Relaxed structures: Hf3Zr2SSe9

Sheets with different numbers of (001) layers were taken from layered Hf3Zr2SSe9, stacked as in the bulk. Indices refer to the conventional cell of the ordered crystal (Cm). Each sheet stands free in vacuum, and its atoms and in-plane lattice relaxed.

Hf3Zr2SSe9 (Cm), relaxed in rVV10 (our DFT code):
{"group": "Cm", "cell": {"a": 32.827, "b": 3.795, "c": 6.168, "beta": 90.06}, "sites": [["Hf", "2a", 0.1994, 0, 0.9951], ["Hf", "2a", 0.2993, 0.5, 0.9984], ["Hf", "2a", 0.3996, 0, 0.9958], ["S", "2a", 0.1675, 0.5, 0.7711], ["Se", "2a", 0.0337, 0.5, 0.2578], ["Se", "2a", 0.0676, 0, 0.7394], ["Se", "2a", 0.1342, 0, 0.2631], ["Se", "2a", 0.2332, 0.5, 0.2566], ["Se", "2a", 0.2659, 0, 0.7396], ["Se", "2a", 0.333, 0, 0.2539], ["Se", "2a", 0.3661, 0.5, 0.7397], ["Se", "2a", 0.4327, 0.5, 0.2544], ["Se", "2a", 0.4662, 0, 0.738], ["Zr", "2a", 0.0001, 0, 0.9975], ["Zr", "2a", 0.1011, 0.5, 0.9996]]}

Hf3Zr2SSe9 (Cm), relaxed in r2SCAN+D3(BJ) (our DFT code):
{"group": "Cm", "cell": {"a": 32.494, "b": 3.755, "c": 6.17, "beta": 90.05}, "sites": [["Hf", "2a", 0.1004, 0.5, 0.004], ["Hf", "2a", 0.2006, 0, 0.0019], ["Hf", "2a", 0.3004, 0.5, 0.0035], ["S", "2a", 0.3323, 0, 0.2255], ["Se", "2a", 0.034, 0.5, 0.2571], ["Se", "2a", 0.0674, 0, 0.7506], ["Se", "2a", 0.134, 0, 0.2554], ["Se", "2a", 0.167, 0.5, 0.7511], ["Se", "2a", 0.2341, 0.5, 0.255], ["Se", "2a", 0.2666, 0, 0.7481], ["Se", "2a", 0.3658, 0.5, 0.7419], ["Se", "2a", 0.4324, 0.5, 0.2558], ["Se", "2a", 0.4663, 0, 0.747], ["Zr", "2a", 0.3988, 0, 0.0004], ["Zr", "2a", 0.4999, 0.5, 0.0025]]}

A sheet of Hf3Zr2SSe9 (Cm), 1 layer, relaxed in HSE06+D3 (VASP):
15
Lattice="16.3199 -0.0002 0 -0.4306 3.7244 0 0 0 16.2385" pbc="T T F"
Se 4.306 0.498 6.523
Se 7.317 2.733 6.544
Se 10.733 1.241 6.594
Se 0.856 1.986 6.576
Se 13.715 3.473 6.605
Hf 6.432 0.744 8.105
Zr 3.043 2.239 8.125
Hf 9.431 2.977 8.134
Zr 0 0 8.158
Hf 12.868 1.488 8.166
S 5.2 2.488 9.475
Se 2.188 0.253 9.71
Se 8.556 0.989 9.684
Se 15.01 1.735 9.73
Se 11.568 3.225 9.711

A sheet of Hf3Zr2SSe9 (Cm), 1 layer, relaxed in rVV10 (our DFT code):
15
Lattice="16.5285 -0.0025 0 -0.4366 3.7764 0 0 0 16.2385" pbc="T T F"
Se 4.356 0.504 6.496
Se 0.869 2.014 6.549
Se 7.407 2.77 6.515
Se 10.872 1.257 6.564
Se 13.896 3.52 6.575
Hf 6.508 0.752 8.115
Zr 3.078 2.269 8.127
Hf 9.549 3.017 8.132
Zr 0.003 0 8.158
Hf 13.037 1.507 8.167
S 5.261 2.522 9.494
Se 2.215 0.256 9.737
Se 8.666 1.002 9.715
Se 11.717 3.268 9.74
Se 15.208 1.758 9.757

A sheet of Hf3Zr2SSe9 (Cm), 1 layer, relaxed in r2SCAN+D3(BJ) (our DFT code):
15
Lattice="16.3832 -0.0011 0 -0.4325 3.7407 0 0 0 16.2385" pbc="T T F"
Se 4.325 0.5 6.525
Se 7.344 2.744 6.549
Se 10.773 1.246 6.594
Se 0.863 1.995 6.573
Se 13.769 3.487 6.6
Hf 6.455 0.746 8.113
Zr 3.053 2.248 8.125
Hf 9.466 2.99 8.136
Zr 0 0 8.153
Hf 12.919 1.494 8.162
S 5.217 2.499 9.481
Se 2.194 0.254 9.707
Se 8.591 0.993 9.688
Se 15.07 1.742 9.724
Se 11.616 3.238 9.709

A sheet of Hf3Zr2SSe9 (Cm), 2 layers, relaxed in HSE06+D3 (VASP):
30
Lattice="16.3033 -0.0001 0 -0.4301 3.7204 0 0 0 22.4064" pbc="T T F"
Se 4.307 0.498 6.475
Se 10.715 1.239 6.51
Se 0.87 1.986 6.501
Se 7.296 2.729 6.491
Se 13.704 3.47 6.51
Zr -0.001 0 8.072
Hf 6.427 0.743 8.064
Hf 12.855 1.486 8.071
Zr 3.041 2.237 8.074
Hf 9.422 2.974 8.059
S 5.192 2.485 9.435
Se 2.171 0.251 9.645
Se 8.563 0.99 9.617
Se 14.991 1.733 9.639
Se 11.566 3.222 9.621
Se 4.315 0.499 12.758
Se 10.724 1.24 12.838
Se 0.861 1.985 12.807
Se 7.314 2.731 12.792
Se 13.703 3.469 12.841
Zr 0.005 0.001 14.389
Hf 6.431 0.744 14.352
Hf 12.86 1.487 14.403
Zr 3.045 2.237 14.354
Hf 9.426 2.975 14.378
S 5.195 2.486 15.718
Se 2.191 0.253 15.94
Se 8.553 0.989 15.931
Se 15.003 1.735 15.963
Se 11.565 3.222 15.952

A sheet of Hf3Zr2SSe9 (Cm), 2 layers, relaxed in rVV10 (our DFT code):
30
Lattice="16.5215 -0.0024 0 -0.4364 3.7747 0 0 0 22.4064" pbc="T T F"
Se 4.363 0.505 6.516
Se 10.858 1.256 6.537
Se 0.887 2.015 6.534
Se 7.383 2.766 6.533
Se 13.893 3.519 6.539
Zr 0.001 0 8.13
Hf 6.504 0.752 8.148
Hf 13.031 1.507 8.13
Zr 3.077 2.268 8.142
Hf 9.545 3.016 8.115
S 5.252 2.52 9.534
Se 2.196 0.254 9.737
Se 8.682 1.004 9.713
Se 15.197 1.757 9.728
Se 11.722 3.268 9.711
Se 4.372 0.505 12.656
Se 10.871 1.257 12.744
Se 0.871 2.013 12.715
Se 7.41 2.769 12.696
Se 13.894 3.519 12.751
Zr 0.01 0.001 14.332
Hf 6.512 0.753 14.296
Hf 13.037 1.507 14.347
Zr 3.084 2.269 14.283
Hf 9.549 3.016 14.314
S 5.258 2.52 15.669
Se 2.226 0.257 15.899
Se 8.666 1.002 15.899
Se 15.211 1.759 15.933
Se 11.719 3.267 15.921

A sheet of Hf3Zr2SSe9 (Cm), 2 layers, relaxed in r2SCAN+D3(BJ) (our DFT code):
30
Lattice="16.3662 -0.001 0 -0.432 3.7366 0 0 0 22.4064" pbc="T T F"
Se 4.326 0.5 6.539
Se 10.757 1.244 6.564
Se 0.878 1.995 6.56
Se 7.32 2.74 6.555
Se 13.76 3.484 6.565
Zr 0 0 8.129
Hf 6.449 0.746 8.134
Hf 12.907 1.492 8.126
Zr 3.052 2.246 8.137
Hf 9.459 2.987 8.114
S 5.209 2.496 9.507
Se 2.176 0.252 9.704
Se 8.601 0.994 9.676
Se 15.049 1.74 9.695
Se 11.612 3.236 9.677
Se 4.336 0.501 12.692
Se 0.863 1.993 12.745
Se 7.341 2.742 12.733
Se 10.765 1.245 12.78
Se 13.756 3.484 12.782
Zr 0.006 0.001 14.329
Hf 6.453 0.746 14.296
Hf 12.91 1.493 14.347
Zr 3.056 2.247 14.286
Hf 9.46 2.987 14.321
S 5.21 2.496 15.659
Se 2.202 0.255 15.874
Se 8.584 0.992 15.875
Se 15.063 1.742 15.904
Se 11.609 3.235 15.895
